Relaxed structures: YNiSb

In YNiSb, every Y atom was replaced by Sc, Er or Lu. Each began in the structure of YNiSb, and the atoms and the lattice relaxed within its symmetry.

ScNiSb (F-43m), held on the lattice of YNiSb, spin-polarized, relaxed in PBEsol (VASP):
{"group": "F-43m", "cell": {"a": 6.272}, "sites": [["Ni", "4c", 0.25, 0.25, 0.25], ["Sb", "4a", 0, 0, 0], ["Sc", "4b", 0, 0, 0.5]]}
